Crystal record: Tm6Mn6As17 (I-43m)

The starting structure is that of Ce6Ni6P17 (I-43m), with Ce replaced by Tm, Ni replaced by Mn, and P replaced by As.

VASP relaxed the atoms and the lattice in PBE, with PBE PAW potentials (Mn_pv, As, Tm_3), a 520 eV cutoff, Gaussian smearing of 0.1 eV and 4×4×4 k-points along the computed cell's own vectors. The spins are collinear and spin–orbit coupling is left out, so no moment has an orbital part. An atom's moment is the part within a sphere round it, so the atoms' moments needn't add up to the cell's. In a test, such moments on V to Ni lay typically 0.2 to 0.4 μB from measured ordered moments. In a test, a search of spin orders like the one below ended with antiparallel spins for three in four known antiferromagnets, and with parallel ones for seven in eight ferromagnets.

Computing times, on virtual CPUs of a shared Intel Xeon server
Method | k-points | Work | Runs | Total CPU time
PBE (VASP) | 4×4×4 | 1 cell of 29 atoms, relaxed | 5 | 5.9 h
A total includes any relaxation, mostly from another method's geometry, and further runs for band edges, spin states, other properties or references, whose cells and meshes can differ.

A machine-learned potential finds that the relaxed structure, once disturbed, distorts and gains about 24 meV per atom or more. The 4f electrons of Tm are frozen in the core, as in Tm³⁺, so no computed moment includes theirs. By Hund's rules the free ion has 7 μB, from spin and orbit together, and a crystal's field can lower that. The PBE formation energy is against the pure elements, each relaxed by the same method, and has no fitted corrections. In a test on known compounds, such values lay typically 0.05 eV per atom from measured enthalpies, and over 0.18 in one case of ten. It doesn't show whether the crystal is stable against other compounds.

The crystal is cubic (I-43m). Its 29-atom cell in extended XYZ format, in Å:
29
Lattice="-5.2781 5.2781 5.2781 5.2781 -5.2781 5.2781 5.2781 5.2781 -5.2781" pbc="T T T"
Mn 2.639 0 5.278
Mn 0 2.639 5.278
Mn 5.278 0 2.639
Mn 5.278 2.639 0
Mn 2.639 5.278 0
Mn 0 5.278 2.639
As -2.305 2.305 4.657
As 5.899 2.305 2.305
As -2.305 4.657 2.305
As 2.305 -2.305 4.657
As 4.657 -2.305 2.305
As 2.305 5.899 2.305
As 2.305 2.305 5.899
As 4.657 2.305 -2.305
As 2.305 4.657 -2.305
As 2.973 2.973 0.621
As 0.621 2.973 2.973
As 2.973 0.621 2.973
As -2.096 2.096 2.096
As 2.096 -2.096 2.096
As 2.096 2.096 -2.096
As 3.182 3.182 3.182
As 0 0 0
Tm 7.632 0 0
Tm 0 2.924 0
Tm 0 0 2.924
Tm 2.924 0 0
Tm 0 7.632 0
Tm 0 0 7.632

Spin moments in μB, without the 4f electrons of Tm, in the same order of atoms:
PBE: 3.04 3.04 3.04 3.04 3.04 3.04 −0.06 −0.06 −0.06 −0.06 −0.06 −0.06 −0.06 −0.06 −0.06 −0.06 −0.06 −0.06 0.01 0.01 0.01 0.01 0.01 −0.10 −0.10 −0.10 −0.10 −0.10 −0.10

Property | Method and value
Net spin moment of the 29-atom cell, without the 4f electrons of Tm | PBE gives 17.31 μB
Formation energy | PBE gives −0.380 eV/atom
Volume | PBE gives 20.28 Å³ per atom

In PBE the state given has parallel spins, and no gap or one of under 0.1 eV. Its spins started with sizes of 4 μB on Mn. The crystal was first relaxed from a start with parallel spins, and two other patterns of signs were then tried at that geometry. The first state is the one given. The nearest other had antiparallel spins that don't cancel, with a net moment of 11.13 μB for this cell, and lay 62 meV per atom of Mn above it. An order that wasn't tried may lie lower. The relaxation kept the symmetry of the atoms and their starting spins. Any distortions of under 0.02 Å were then averaged out.